Relaxed structures: Sr2Au3AlGe4

A uniaxial stress strained Sr2Au3AlGe4 along [001]. Positive strain is tensile. The atoms and the rest of the lattice relaxed, so that the only stress is the imposed one.

Sr2Au3AlGe4 (P-4m2), unstable to distortion according to a learned potential, relaxed in PBEsol (VASP):
{"group": "P-4m2", "cell": {"a": 4.328, "c": 11.097}, "sites": [["Al", "1b", 0.5, 0.5, 0], ["Au", "1a", 0, 0, 0], ["Au", "2g", 0, 0.5, 0.6354], ["Ge", "1c", 0.5, 0.5, 0.5], ["Ge", "1d", 0, 0, 0.5], ["Ge", "2g", 0, 0.5, 0.8629], ["Sr", "2g", 0, 0.5, 0.2521]]}

Sr2Au3AlGe4 (P-4m2), -0.8% uniaxial strain along [001], relaxed in r2SCAN (VASP):
{"group": "P-4m2", "cell": {"a": 4.378, "c": 11.047}, "sites": [["Al", "1b", 0.5, 0.5, 0], ["Au", "1a", 0, 0, 0], ["Au", "2g", 0, 0.5, 0.6339], ["Ge", "1c", 0.5, 0.5, 0.5], ["Ge", "1d", 0, 0, 0.5], ["Ge", "2g", 0, 0.5, 0.8638], ["Sr", "2g", 0, 0.5, 0.2537]]}

Sr2Au3AlGe4 (P-4m2), -0.8% uniaxial strain along [001], relaxed in PBEsol (VASP):
{"group": "P-4m2", "cell": {"a": 4.343, "c": 11.01}, "sites": [["Al", "1b", 0.5, 0.5, 0], ["Au", "1a", 0, 0, 0], ["Au", "2g", 0, 0.5, 0.6343], ["Ge", "1c", 0.5, 0.5, 0.5], ["Ge", "1d", 0, 0, 0.5], ["Ge", "2g", 0, 0.5, 0.863], ["Sr", "2g", 0, 0.5, 0.2528]]}

Sr2Au3AlGe4 (P-4m2), +0.8% uniaxial strain along [001], relaxed in r2SCAN (VASP):
{"group": "P-4m2", "cell": {"a": 4.349, "c": 11.225}, "sites": [["Al", "1b", 0.5, 0.5, 0], ["Au", "1a", 0, 0, 0], ["Au", "2g", 0, 0.5, 0.6362], ["Ge", "1c", 0.5, 0.5, 0.5], ["Ge", "1d", 0, 0, 0.5], ["Ge", "2g", 0, 0.5, 0.8638], ["Sr", "2g", 0, 0.5, 0.2523]]}

Sr2Au3AlGe4 (P-4m2), +0.8% uniaxial strain along [001], relaxed in PBEsol (VASP):
{"group": "P-4m2", "cell": {"a": 4.312, "c": 11.188}, "sites": [["Al", "1b", 0.5, 0.5, 0], ["Au", "1a", 0, 0, 0], ["Au", "2g", 0, 0.5, 0.6366], ["Ge", "1c", 0.5, 0.5, 0.5], ["Ge", "1d", 0, 0, 0.5], ["Ge", "2g", 0, 0.5, 0.8629], ["Sr", "2g", 0, 0.5, 0.2513]]}

Sr2Au3AlGe4 (P-4m2), +1.6% uniaxial strain along [001], relaxed in r2SCAN (VASP):
{"group": "P-4m2", "cell": {"a": 4.333, "c": 11.314}, "sites": [["Al", "1b", 0.5, 0.5, 0], ["Au", "1a", 0, 0, 0], ["Au", "2g", 0, 0.5, 0.6376], ["Ge", "1c", 0.5, 0.5, 0.5], ["Ge", "1d", 0, 0, 0.5], ["Ge", "2g", 0, 0.5, 0.8637], ["Sr", "2g", 0, 0.5, 0.2516]]}

Sr2Au3AlGe4 (P-4m2), +1.6% uniaxial strain along [001], relaxed in PBEsol (VASP):
{"group": "P-4m2", "cell": {"a": 4.295, "c": 11.276}, "sites": [["Al", "1b", 0.5, 0.5, 0], ["Au", "1a", 0, 0, 0], ["Au", "2g", 0, 0.5, 0.638], ["Ge", "1c", 0.5, 0.5, 0.5], ["Ge", "1d", 0, 0, 0.5], ["Ge", "2g", 0, 0.5, 0.8628], ["Sr", "2g", 0, 0.5, 0.2505]]}

Sr2Au3AlGe4 (P-4m2), +1.6% uniaxial strain along [001], other dimensions held, relaxed in r2SCAN (VASP):
{"group": "P-4m2", "cell": {"a": 4.364, "c": 11.314}, "sites": [["Al", "1b", 0.5, 0.5, 0], ["Au", "1a", 0, 0, 0], ["Au", "2g", 0, 0.5, 0.6365], ["Ge", "1c", 0.5, 0.5, 0.5], ["Ge", "1d", 0, 0, 0.5], ["Ge", "2g", 0, 0.5, 0.8638], ["Sr", "2g", 0, 0.5, 0.2522]]}

Sr2Au3AlGe4 (P-4m2), +1.6% uniaxial strain along [001], other dimensions held, relaxed in PBEsol (VASP):
{"group": "P-4m2", "cell": {"a": 4.328, "c": 11.276}, "sites": [["Al", "1b", 0.5, 0.5, 0], ["Au", "1a", 0, 0, 0], ["Au", "2g", 0, 0.5, 0.6369], ["Ge", "1c", 0.5, 0.5, 0.5], ["Ge", "1d", 0, 0, 0.5], ["Ge", "2g", 0, 0.5, 0.8629], ["Sr", "2g", 0, 0.5, 0.2512]]}
